Relaxed structures: TaNb3C2

Films of TaNb3C2 with (100) faces were cut to different thicknesses. Each has the bulk's composition, and bare surfaces. Indices refer to the conventional cell of the ordered crystal (Pmn21). The in-plane lattice was held at the bulk's, and all atoms relaxed.

TaNb3C2 (Pmn21), relaxed in PBEsol:
{"group": "Pmn2_1", "cell": {"a": 3.068, "b": 10.862, "c": 4.941}, "sites": [["C", "2a", 0, 0.3742, 0.9915], ["C", "2a", 0, 0.8739, 0.5071], ["Nb", "2a", 0, 0.0458, 0.2636], ["Nb", "2a", 0, 0.546, 0.2363], ["Nb", "2a", 0, 0.7049, 0.7483], ["Ta", "2a", 0, 0.2053, 0.7532]]}

TaNb3C2 (Pmn21), relaxed in r2SCAN+rVV10:
{"group": "Pmn2_1", "cell": {"a": 3.08, "b": 10.935, "c": 4.956}, "sites": [["C", "2a", 0, 0.3735, 0.9902], ["C", "2a", 0, 0.8732, 0.5077], ["Nb", "2a", 0, 0.0462, 0.2651], ["Nb", "2a", 0, 0.5464, 0.2346], ["Nb", "2a", 0, 0.7042, 0.7494], ["Ta", "2a", 0, 0.2046, 0.753]]}

The (100) surface of TaNb3C2 (Pmn21), 4.6 Å film, relaxed in r2SCAN:
18
Lattice="10.9562 0 0 0 4.9664 0 0 0 16.0676" pbc="T T F"
C 1.403 0.059 6.51
C 6.878 2.404 6.488
Nb 3.086 1.225 6.695
Ta 8.565 1.26 6.708
Nb 5.137 3.533 6.666
Nb 10.595 3.93 6.668
Nb 5.904 1.186 8.034
Nb 0.431 1.31 8.034
C 9.599 2.578 8.034
Ta 2.243 3.74 8.034
Nb 7.713 3.717 8.034
C 4.125 4.861 8.034
Nb 3.086 1.225 9.372
Ta 8.565 1.26 9.359
Nb 5.137 3.533 9.402
Nb 10.595 3.93 9.4
C 1.403 0.059 9.557
C 6.878 2.404 9.58

The (100) surface of TaNb3C2 (Pmn21), 4.6 Å film, relaxed in PBEsol:
18
Lattice="10.8611 0 0 0 4.9407 0 0 0 16.0676" pbc="T T F"
C 1.389 0.049 6.519
C 6.814 2.405 6.498
Nb 3.069 1.208 6.683
Ta 8.498 1.256 6.701
Nb 5.081 3.547 6.677
Nb 10.496 3.88 6.678
Nb 5.859 1.191 8.034
Nb 0.436 1.293 8.034
C 9.511 2.55 8.034
Ta 2.231 3.706 8.034
Nb 7.653 3.709 8.034
C 4.082 4.859 8.034
Nb 3.069 1.208 9.385
Ta 8.498 1.256 9.367
Nb 5.081 3.547 9.391
Nb 10.496 3.88 9.39
C 1.389 0.049 9.549
C 6.814 2.405 9.57

The (100) surface of TaNb3C2 (Pmn21), 4.6 Å film, relaxed in r2SCAN+rVV10:
18
Lattice="10.9351 0 0 0 4.9558 0 0 0 16.0676" pbc="T T F"
C 1.401 0.057 6.51
C 6.866 2.401 6.486
Nb 3.082 1.223 6.692
Ta 8.551 1.256 6.707
Nb 5.124 3.53 6.664
Nb 10.572 3.918 6.665
Nb 5.894 1.184 8.034
Nb 0.431 1.306 8.034
C 9.579 2.572 8.034
Ta 2.239 3.726 8.034
Nb 7.699 3.714 8.034
C 4.115 4.852 8.034
Nb 3.082 1.223 9.376
Ta 8.551 1.256 9.361
Nb 5.124 3.53 9.404
Nb 10.572 3.918 9.403
C 1.401 0.057 9.558
C 6.866 2.401 9.581

The (100) surface of TaNb3C2 (Pmn21), 6.1 Å film, relaxed in r2SCAN:
24
Lattice="10.9562 0 0 0 4.9664 0 0 0 17.6014" pbc="T T F"
C 6.932 2.472 6.473
C 1.444 4.962 6.478
Nb 3.078 1.243 6.594
Nb 5.118 3.508 6.612
Nb 10.58 3.949 6.616
Ta 8.554 1.232 6.661
Nb 0.446 1.244 8.008
Nb 5.913 1.244 8.007
C 9.554 2.51 7.981
Ta 2.268 3.73 7.992
Nb 7.731 3.734 8.004
C 4.08 4.935 7.951
C 1.402 0.026 9.62
Ta 8.688 1.247 9.61
Nb 3.225 1.251 9.597
Nb 5.043 3.728 9.595
Nb 10.51 3.728 9.593
C 6.876 2.452 9.65
Ta 2.402 3.716 10.94
Nb 5.838 1.025 10.99
Nb 0.377 1.466 10.986
Nb 7.879 3.726 11.008
C 9.512 2.479 11.123
C 4.025 4.955 11.128

The (100) surface of TaNb3C2 (Pmn21), 6.1 Å film, relaxed in PBEsol:
24
Lattice="10.8611 0 0 0 4.9407 0 0 0 17.6014" pbc="T T F"
C 1.42 0.008 6.49
C 6.859 2.453 6.486
Nb 3.069 1.224 6.597
Nb 5.054 3.509 6.639
Nb 10.477 3.903 6.64
Ta 8.497 1.233 6.658
Nb 5.872 1.222 8.01
Nb 0.453 1.255 8.012
C 9.477 2.503 8.002
Ta 2.242 3.715 8.009
Nb 7.659 3.709 8.016
C 4.049 4.909 7.979
C 1.384 0.032 9.599
Nb 3.202 1.238 9.585
Ta 8.619 1.245 9.593
C 6.812 2.438 9.623
Nb 4.989 3.693 9.591
Nb 10.408 3.725 9.589
Ta 2.364 3.704 10.943
Nb 5.807 1.039 10.962
Nb 0.384 1.433 10.961
Nb 7.792 3.695 11.005
C 9.441 2.478 11.111
C 4.003 4.924 11.115

The (100) surface of TaNb3C2 (Pmn21), 6.1 Å film, relaxed in r2SCAN+rVV10:
24
Lattice="10.9351 0 0 0 4.9558 0 0 0 17.6014" pbc="T T F"
C 6.918 2.469 6.474
C 1.44 4.949 6.481
Nb 3.073 1.241 6.59
Nb 5.104 3.507 6.612
Nb 10.557 3.933 6.615
Ta 8.54 1.229 6.658
Nb 0.445 1.243 8.01
Nb 5.901 1.242 8.007
C 9.534 2.503 7.985
Ta 2.263 3.718 7.994
Nb 7.716 3.73 8.006
C 4.071 4.926 7.955
C 1.401 0.025 9.616
Ta 8.672 1.24 9.608
Nb 3.219 1.252 9.595
C 6.865 2.449 9.646
Nb 5.034 3.72 9.594
Nb 10.49 3.721 9.592
Ta 2.395 3.707 10.943
Nb 5.831 1.029 10.989
Nb 0.379 1.456 10.987
Nb 7.862 3.719 11.011
C 9.496 2.471 11.121
C 4.017 4.947 11.127

The (100) surface of TaNb3C2 (Pmn21), 7.7 Å film, relaxed in r2SCAN:
30
Lattice="10.9562 0 0 0 4.9664 0 0 0 19.1351" pbc="T T F"
C 1.439 0.004 6.501
C 6.922 2.461 6.475
Nb 3.098 1.198 6.58
Ta 8.578 1.269 6.634
Nb 5.104 3.527 6.634
Nb 10.573 3.931 6.628
Nb 0.456 1.248 7.988
Nb 5.927 1.239 7.976
C 9.557 2.547 7.975
Ta 2.262 3.679 7.993
Nb 7.727 3.783 7.982
C 4.075 4.903 7.966
Nb 3.226 1.193 9.568
Ta 8.69 1.311 9.568
C 6.868 2.495 9.568
Nb 4.997 3.669 9.568
Nb 10.463 3.789 9.568
C 1.405 4.944 9.568
Nb 0.456 1.248 11.147
Ta 2.262 3.679 11.142
Nb 5.927 1.239 11.159
C 9.557 2.547 11.16
Nb 7.727 3.783 11.153
C 4.075 4.903 11.169
Ta 8.578 1.269 12.501
Nb 5.104 3.527 12.501
Nb 10.573 3.931 12.507
C 1.439 0.004 12.634
Nb 3.098 1.198 12.556
C 6.922 2.461 12.66

The (100) surface of TaNb3C2 (Pmn21), 7.7 Å film, relaxed in PBEsol:
30
Lattice="10.8611 0 0 0 4.9407 0 0 0 19.1351" pbc="T T F"
C 1.419 0.011 6.516
C 6.849 2.443 6.495
Nb 3.083 1.192 6.594
Ta 8.516 1.261 6.643
Nb 5.05 3.525 6.657
Nb 10.475 3.891 6.652
Nb 5.878 1.222 7.992
Nb 0.455 1.252 8
C 9.48 2.529 7.994
Ta 2.244 3.668 8.005
Nb 7.661 3.752 7.994
C 4.046 4.886 7.986
Nb 3.194 1.192 9.568
Ta 8.612 1.296 9.568
C 6.802 2.478 9.568
Nb 4.954 3.656 9.568
Nb 10.374 3.765 9.568
C 1.385 4.929 9.568
Nb 5.878 1.222 11.144
Nb 0.455 1.252 11.135
C 9.48 2.529 11.142
Ta 2.244 3.668 11.13
Nb 7.661 3.752 11.141
C 4.046 4.886 11.149
Nb 3.083 1.192 12.541
Ta 8.516 1.261 12.492
Nb 5.05 3.525 12.479
Nb 10.475 3.891 12.484
C 1.419 0.011 12.62
C 6.849 2.443 12.64

The (100) surface of TaNb3C2 (Pmn21), 7.7 Å film, relaxed in r2SCAN+rVV10:
30
Lattice="10.9351 0 0 0 4.9558 0 0 0 19.1351" pbc="T T F"
C 1.436 0.003 6.504
C 6.908 2.456 6.478
Nb 3.095 1.196 6.576
Ta 8.565 1.266 6.633
Nb 5.091 3.522 6.634
Nb 10.55 3.92 6.629
Nb 0.456 1.247 7.991
Nb 5.916 1.235 7.979
C 9.537 2.54 7.979
Ta 2.259 3.668 7.997
Nb 7.712 3.778 7.986
C 4.066 4.894 7.97
Nb 3.219 1.195 9.568
Ta 8.673 1.304 9.568
C 6.855 2.49 9.568
Nb 4.987 3.662 9.568
Nb 10.443 3.781 9.568
C 1.403 4.934 9.568
Nb 0.456 1.247 11.145
Ta 2.259 3.668 11.139
Nb 7.712 3.778 11.149
Nb 5.916 1.235 11.156
C 9.537 2.54 11.156
C 4.066 4.894 11.165
Ta 8.565 1.266 12.502
Nb 5.091 3.522 12.501
Nb 10.55 3.92 12.506
C 1.436 0.003 12.631
Nb 3.095 1.196 12.559
C 6.908 2.456 12.657

The (100) surface of TaNb3C2 (Pmn21), 9.2 Å film, relaxed in r2SCAN:
36
Lattice="10.9562 0 0 0 4.9664 0 0 0 20.6689" pbc="T T F"
C 1.422 0.005 6.499
C 6.909 2.456 6.473
Nb 3.098 1.184 6.564
Ta 8.582 1.28 6.626
Nb 5.087 3.513 6.627
Nb 10.552 3.936 6.626
Nb 5.926 1.218 7.966
Nb 0.452 1.269 7.976
C 9.545 2.538 7.992
Ta 2.254 3.695 7.98
Nb 7.721 3.768 7.971
C 4.067 4.906 7.97
Nb 3.226 1.223 9.54
Nb 4.992 3.678 9.539
Nb 10.461 3.78 9.544
C 1.395 0.011 9.552
Ta 8.69 1.282 9.561
C 6.866 2.471 9.559
Nb 5.964 1.195 11.13
Nb 0.495 1.297 11.125
C 9.561 2.494 11.117
Nb 7.73 3.707 11.129
Ta 2.266 3.766 11.108
C 4.09 4.954 11.11
C 1.411 0.055 12.677
Ta 8.703 1.211 12.688
Nb 3.235 1.285 12.698
C 6.889 2.422 12.699
Nb 5.03 3.702 12.703
Nb 10.505 3.753 12.693
Nb 5.869 1.029 14.042
Nb 0.404 1.453 14.043
Ta 2.374 3.764 14.043
Nb 7.858 3.667 14.105
C 9.534 2.488 14.17
C 4.047 4.939 14.196

The (100) surface of TaNb3C2 (Pmn21), 9.2 Å film, relaxed in PBEsol:
36
Lattice="10.8611 0 0 0 4.9407 0 0 0 20.6689" pbc="T T F"
C 1.402 0.014 6.517
C 6.838 2.436 6.497
Nb 3.086 1.176 6.585
Ta 8.522 1.271 6.641
Nb 5.033 3.51 6.661
Nb 10.457 3.894 6.658
Nb 5.883 1.199 7.986
Nb 0.454 1.275 7.992
C 9.471 2.523 8.014
Ta 2.235 3.683 8
Nb 7.656 3.738 7.988
C 4.04 4.888 7.996
Nb 3.197 1.215 9.544
Nb 4.95 3.662 9.547
C 1.377 0.017 9.555
Ta 8.614 1.275 9.561
C 6.8 2.458 9.561
Nb 10.372 3.761 9.552
Nb 5.911 1.191 11.122
Nb 0.489 1.291 11.117
C 9.484 2.488 11.114
Ta 2.247 3.746 11.108
Nb 7.664 3.685 11.125
C 4.061 4.928 11.108
C 1.39 0.053 12.655
Ta 8.626 1.213 12.669
Nb 3.205 1.267 12.681
C 6.822 2.418 12.673
Nb 4.978 3.67 12.683
Nb 10.407 3.745 12.677
Nb 5.828 1.04 14.008
Nb 0.404 1.424 14.011
Ta 2.339 3.742 14.028
Nb 7.775 3.646 14.084
C 9.459 2.485 14.152
C 4.023 4.907 14.172

The (100) surface of TaNb3C2 (Pmn21), 9.2 Å film, relaxed in r2SCAN+rVV10:
36
Lattice="10.9351 0 0 0 4.9558 0 0 0 20.6689" pbc="T T F"
C 1.418 0.004 6.503
C 6.896 2.451 6.478
Nb 3.095 1.182 6.563
Ta 8.569 1.277 6.626
Nb 5.074 3.508 6.63
Nb 10.53 3.924 6.628
Nb 5.916 1.213 7.97
Nb 0.452 1.269 7.98
C 9.526 2.532 7.997
Ta 2.249 3.684 7.985
Nb 7.707 3.763 7.976
C 4.058 4.897 7.974
Nb 3.219 1.225 9.542
Nb 4.983 3.67 9.541
Nb 10.441 3.773 9.546
C 1.393 0.011 9.552
Ta 8.673 1.276 9.563
C 6.853 2.466 9.56
Nb 5.953 1.192 11.128
Nb 0.494 1.295 11.123
C 9.542 2.489 11.117
Nb 7.716 3.702 11.127
Ta 2.262 3.754 11.106
C 4.082 4.944 11.109
C 1.409 0.054 12.672
Ta 8.686 1.206 12.684
Nb 3.229 1.285 12.693
C 6.877 2.419 12.695
Nb 5.019 3.691 12.699
Nb 10.483 3.747 12.689
Nb 5.861 1.03 14.039
Nb 0.405 1.446 14.041
Ta 2.366 3.754 14.043
Nb 7.84 3.66 14.106
C 9.517 2.482 14.166
C 4.039 4.929 14.191
